Computed properties of Pt4Zn3Sn3 (P2/m)

This crystal was modelled from Pt4Zn3Ge3 (P2/m; itself made from Ni2In3 by substitution) by replacing Ge by Sn.

Structure relaxed by PBE in the program VASP. Relaxed separately: the machine-learned potential PET-OMAD-S.

Computing times, on virtual CPUs of a shared server
Method | k-points | One run
PBE (VASP) | 6×7×4 | 2.5 min on 4 CPUs
SCAN (VASP) | 6×7×4 | 6.3 min on 8 CPUs
PET-OMAD-S | n/a | under 1 s on 1 CPU
One run is the wall time to compute the 10-atom cell from scratch, at fixed geometry with those k-points, plus any analysis of its bands, orbitals and charges, which differs between methods.

The density of states is a broadened average over interpolated bands, and can be 20% or more from the value at the Fermi level itself.

The crystal is monoclinic (P2/m). Its primitive cell in extended XYZ format, in Å:
10
Lattice="5.4847 0 -0.0037 0 4.4858 0 -0.0058 0 7.7049" pbc="T T T"
Zn 3.564 2.243 6.551
Zn 0 0 0
Zn 1.915 2.243 1.15
Sn 1.952 0 5.348
Sn 3.527 0 2.353
Sn -0.003 2.243 3.852
Pt 0.835 2.243 6.479
Pt 4.564 0 5.126
Pt 0.915 0 2.575
Pt 4.644 2.243 1.222

Property | PBE | PET-OMAD-S
Formation energy (eV/atom) | −0.417 | −0.430
Volume per atom (Å³) | 18.96 | 18.06
Bulk modulus (GPa) | n/a | 131
Density of states at E_F (states/eV per atom) | 0.28 | n/a

It has no band gap in PBE.

At 0 K, PET-OMAD-S finds no imaginary vibration in a supercell of 40 atoms.